Relaxed structures: MoPt2Si3

In MoPt2Si3, one Mo atom in 4 was replaced by V or W. All runs used one cell of 24 atoms, in which the atoms and the lattice relaxed.

MoPt2Si3 (Pmc21), relaxed in vdW-DF3-opt1 (Quantum ESPRESSO):
{"group": "Pmc2_1", "cell": {"a": 3.493, "b": 9.198, "c": 5.504}, "sites": [["Mo", "2a", 0, 0.1053, 0.0004], ["Pt", "2a", 0, 0.2136, 0.5007], ["Pt", "2b", 0.5, 0.4687, 0.4987], ["Si", "2a", 0, 0.3741, 0.1577], ["Si", "2b", 0.5, 0.0643, 0.3269], ["Si", "2b", 0.5, 0.2776, 0.8162]]}

MoPt2Si3 (Pmc21), relaxed in HSE06 (our DFT code):
{"group": "Pmc2_1", "cell": {"a": 3.468, "b": 9.16, "c": 5.488}, "sites": [["Mo", "2a", 0, 0.105, 0.0002], ["Pt", "2a", 0, 0.2141, 0.4997], ["Pt", "2b", 0.5, 0.4694, 0.4999], ["Si", "2a", 0, 0.3731, 0.1566], ["Si", "2b", 0.5, 0.0645, 0.3266], ["Si", "2b", 0.5, 0.2776, 0.8175]]}

V substituting for Mo in MoPt2Si3 (Pmc21), 1 in 4, relaxed in r2SCAN (our DFT code):
24
Lattice="-3.4883 0.0025 -5.4818 3.4883 0.0025 -5.4818 0 -9.1679 0.0041" pbc="T T T"
V 0 -8.204 -10.959
Si 0 -3.412 -9.088
Pt 0 -7.211 -8.222
Mo 0 -0.95 -8.216
Si -1.757 -8.571 -7.244
Si 1.757 -8.571 -7.244
Si -1.746 -2.544 -7.219
Si 1.746 -2.544 -7.219
Si 0 -5.745 -6.332
Mo 0 -8.204 -5.476
Pt -1.752 -4.307 -5.492
Pt 1.752 -4.307 -5.492
Pt 0 -1.958 -5.476
Si -1.771 -6.645 -4.486
Si 1.771 -6.645 -4.486
Si -1.756 -0.554 -4.545
Si 1.756 -0.554 -4.545
Si 0 -3.428 -3.599
Pt -1.75 -4.861 -2.752
Pt 1.75 -4.861 -2.752
Pt 0 -7.199 -2.725
Mo 0 -0.957 -2.749
Si 0 -5.787 -0.821
Pt 0 -1.939 -0.002

V substituting for Mo in MoPt2Si3 (Pmc21), 1 in 4, relaxed in PBEsol (our DFT code):
24
Lattice="-3.4864 0.0028 -5.4498 3.4864 0.0028 -5.4498 0 -9.1116 0.0047" pbc="T T T"
Si 0 -3.403 -9.04
Pt 0 -7.176 -8.184
Pt -1.738 -4.851 -8.161
Pt 1.738 -4.851 -8.161
Mo 0 -0.944 -8.172
Si -1.757 -8.523 -7.199
Si 1.757 -8.523 -7.199
Si -1.745 -2.524 -7.181
Si 1.745 -2.524 -7.181
Si 0 -5.696 -6.301
Pt 0 -1.935 -5.455
Mo 0 -8.153 -5.448
Pt -1.753 -4.258 -5.435
Pt 1.753 -4.258 -5.435
Si -1.77 -6.607 -4.463
Si 1.77 -6.607 -4.463
Si -1.756 -0.545 -4.516
Si 1.756 -0.545 -4.516
Si 0 -3.42 -3.584
Pt 0 -7.165 -2.722
Mo 0 -0.952 -2.737
Si 0 -5.74 -0.824
V 0 -8.156 0
Pt 0 -1.918 -0.013

V substituting for Mo in MoPt2Si3 (Pmc21), 1 in 4, relaxed in vdW-DF3-opt1 (Quantum ESPRESSO):
24
Lattice="-3.4975 0.0027 -5.481 3.4975 0.0027 -5.481 0 -9.1599 0.0045" pbc="T T T"
Si 0 -3.419 -9.096
Pt 0 -7.215 -8.228
Pt -1.744 -4.871 -8.22
Pt 1.744 -4.871 -8.22
Mo 0 -0.95 -8.216
Si -1.763 -8.569 -7.236
Si 1.763 -8.569 -7.236
Si -1.751 -2.536 -7.218
Si 1.751 -2.536 -7.218
Si 0 -5.729 -6.34
Mo 0 -8.195 -5.476
Pt -1.758 -4.286 -5.479
Pt 1.758 -4.286 -5.479
Pt 0 -1.945 -5.483
Si -1.776 -6.644 -4.484
Si 1.776 -6.644 -4.484
Si -1.762 -0.547 -4.538
Si 1.762 -0.547 -4.538
Si 0 -3.436 -3.608
Pt 0 -7.203 -2.734
Mo 0 -0.958 -2.75
Si 0 -5.772 -0.831
V 0 -8.199 0.003
Pt 0 -1.927 -0.01

V substituting for Mo in MoPt2Si3 (Pmc21), 1 in 4, relaxed in HSE06 (our DFT code):
24
Lattice="-3.4675 0.0038 -5.4705 3.4675 0.0038 -5.4705 0 -9.1242 0.0064" pbc="T T T"
Si 0 -3.393 -9.072
Pt 0 -7.179 -8.204
Mo 0 -0.941 -8.197
Si -1.749 -8.535 -7.215
Si 1.749 -8.535 -7.215
Si -1.737 -2.524 -7.21
Si 1.737 -2.524 -7.21
Si 0 -5.717 -6.32
Mo 0 -8.167 -5.465
Pt -1.741 -4.275 -5.476
Pt 1.741 -4.275 -5.476
Pt 0 -1.942 -5.466
Si -1.764 -6.619 -4.484
Si 1.764 -6.619 -4.484
Si -1.747 -0.542 -4.523
Si 1.747 -0.542 -4.523
Si 0 -3.412 -3.595
Pt 0 -7.168 -2.724
Pt -1.74 -4.847 -2.742
Pt 1.74 -4.847 -2.742
Mo 0 -0.949 -2.743
Si 0 -5.757 -0.827
V 0 -8.175 0.006
Pt 0 -1.926 -0.003

W substituting for Mo in MoPt2Si3 (Pmc21), 1 in 4, relaxed in r2SCAN (our DFT code):
24
Lattice="-3.4874 0.0011 -5.5037 3.4874 0.0011 -5.5037 0 -9.2036 0.0019" pbc="T T T"
W 0 -8.236 -11.004
Pt 0 -1.973 -11.003
Si 0 -3.431 -9.114
Mo 0 -0.965 -8.258
Pt 0 -7.227 -8.249
Si -1.742 -8.602 -7.309
Si 1.742 -8.602 -7.309
Si -1.741 -2.56 -7.243
Si 1.741 -2.56 -7.243
Si 0 -5.768 -6.36
Mo 0 -8.233 -5.504
Pt -1.745 -4.329 -5.509
Pt 1.745 -4.329 -5.509
Pt 0 -1.976 -5.498
Si -1.738 -0.601 -4.552
Si 1.738 -0.601 -4.552
Si -1.742 -6.639 -4.496
Si 1.742 -6.639 -4.496
Si 0 -3.433 -3.608
Pt 0 -7.227 -2.751
Pt -1.744 -4.873 -2.757
Pt 1.744 -4.873 -2.757
Mo 0 -0.967 -2.746
Si 0 -5.77 -0.856

W substituting for Mo in MoPt2Si3 (Pmc21), 1 in 4, relaxed in PBEsol (our DFT code):
24
Lattice="-3.4864 0.0007 -5.4724 3.4864 0.0007 -5.4724 0 -9.1466 0.0012" pbc="T T T"
Si 0 -3.424 -9.068
Pt 0 -7.192 -8.214
Pt -1.743 -4.865 -8.189
Pt 1.743 -4.865 -8.189
Mo 0 -0.961 -8.216
Si -1.74 -8.557 -7.267
Si 1.74 -8.557 -7.267
Si -1.741 -2.54 -7.206
Si 1.741 -2.54 -7.206
Si 0 -5.72 -6.33
Mo 0 -8.182 -5.478
Pt -1.744 -4.279 -5.454
Pt 1.744 -4.279 -5.454
Pt 0 -1.955 -5.479
Si -1.74 -6.602 -4.473
Si 1.74 -6.602 -4.473
Si -1.737 -0.592 -4.524
Si 1.737 -0.592 -4.524
Si 0 -3.424 -3.594
Pt 0 -7.193 -2.746
Mo 0 -0.962 -2.736
Si 0 -5.72 -0.858
W 0 -8.186 -0.002
Pt 0 -1.953 -0.008

W substituting for Mo in MoPt2Si3 (Pmc21), 1 in 4, relaxed in vdW-DF3-opt1 (Quantum ESPRESSO):
24
Lattice="-3.4963 0.0009 -5.5053 3.4963 0.0009 -5.5053 0 -9.1947 0.0015" pbc="T T T"
Si 0 -3.44 -9.127
Pt 0 -7.231 -8.259
Mo 0 -0.967 -8.262
Pt -1.748 -4.885 -8.25
Pt 1.748 -4.885 -8.25
Si -1.745 -8.602 -7.306
Si 1.745 -8.602 -7.306
Si -1.746 -2.553 -7.245
Si 1.746 -2.553 -7.245
Si 0 -5.752 -6.372
Mo 0 -8.223 -5.507
Pt -1.749 -4.307 -5.497
Pt 1.749 -4.307 -5.497
Pt 0 -1.964 -5.509
Si -1.745 -6.637 -4.495
Si 1.745 -6.637 -4.495
Si -1.742 -0.594 -4.547
Si 1.742 -0.594 -4.547
Si 0 -3.44 -3.62
Pt 0 -7.231 -2.76
Mo 0 -0.969 -2.749
Si 0 -5.752 -0.868
W 0 -8.227 0.002
Pt 0 -1.963 -0.004

W substituting for Mo in MoPt2Si3 (Pmc21), 1 in 4, relaxed in HSE06 (our DFT code):
24
Lattice="-3.4736 0.001 -5.487 3.4736 0.001 -5.487 0 -9.1578 0.0017" pbc="T T T"
Pt 0 -1.959 -10.972
Si 0 -3.416 -9.089
Pt 0 -7.196 -8.227
Mo 0 -0.959 -8.233
Si -1.733 -8.564 -7.282
Si 1.733 -8.564 -7.282
Si -1.734 -2.541 -7.228
Si 1.734 -2.541 -7.228
Si 0 -5.738 -6.344
Mo 0 -8.194 -5.488
Pt -1.738 -4.296 -5.487
Pt 1.738 -4.296 -5.487
Pt 0 -1.962 -5.484
Si -1.733 -6.611 -4.488
Si 1.733 -6.611 -4.488
Si -1.73 -0.596 -4.53
Si 1.73 -0.596 -4.53
Si 0 -3.416 -3.6
Pt 0 -7.197 -2.745
Pt -1.737 -4.86 -2.743
Pt 1.737 -4.86 -2.743
Mo 0 -0.96 -2.738
Si 0 -5.738 -0.858
W 0 -8.2 0.002
